Relaxed structures: KYIn2Sb2

In KYIn2Sb2 at 3 GPa, every Sb atom was replaced by P, As or Bi. Each began in the structure of KYIn2Sb2, and the atoms and the lattice relaxed at 3 GPa within its symmetry.

KYIn2Sb2 (Pmm2), at 3 GPa, relaxed in PBE (VASP):
{"group": "Pmm2", "cell": {"a": 3.336, "b": 4.863, "c": 10.268}, "sites": [["In", "1c", 0.5, 0, 0.684], ["In", "1d", 0.5, 0.5, 0.1519], ["K", "1b", 0, 0.5, 0.4941], ["Sb", "1c", 0.5, 0, 0.3009], ["Sb", "1d", 0.5, 0.5, 0.8588], ["Y", "1a", 0, 0, 0.0103]]}

KYIn2P2 (Pmm2), at 3 GPa, relaxed in PBE (VASP):
{"group": "Pmm2", "cell": {"a": 3.845, "b": 4.012, "c": 9.829}, "sites": [["In", "1c", 0.5, 0, 0.6994], ["In", "1d", 0.5, 0.5, 0.1565], ["K", "1b", 0, 0.5, 0.4642], ["P", "1c", 0.5, 0, 0.2937], ["P", "1d", 0.5, 0.5, 0.894], ["Y", "1a", 0, 0, 0.9922]]}

KYIn2As2 (Pmm2), at 3 GPa, relaxed in PBE (VASP):
{"group": "Pmm2", "cell": {"a": 3.889, "b": 4.168, "c": 9.831}, "sites": [["As", "1c", 0.5, 0, 0.3008], ["As", "1d", 0.5, 0.5, 0.8847], ["In", "1c", 0.5, 0, 0.6913], ["In", "1d", 0.5, 0.5, 0.1553], ["K", "1b", 0, 0.5, 0.4711], ["Y", "1a", 0, 0, 0.9968]]}

KYIn2Bi2 (Pmm2), at 3 GPa, relaxed in PBE (VASP):
{"group": "Pmm2", "cell": {"a": 3.364, "b": 5.026, "c": 10.354}, "sites": [["Bi", "1c", 0.5, 0, 0.3096], ["Bi", "1d", 0.5, 0.5, 0.8504], ["In", "1c", 0.5, 0, 0.6786], ["In", "1d", 0.5, 0.5, 0.1496], ["K", "1b", 0, 0.5, 0.499], ["Y", "1a", 0, 0, 0.0128]]}
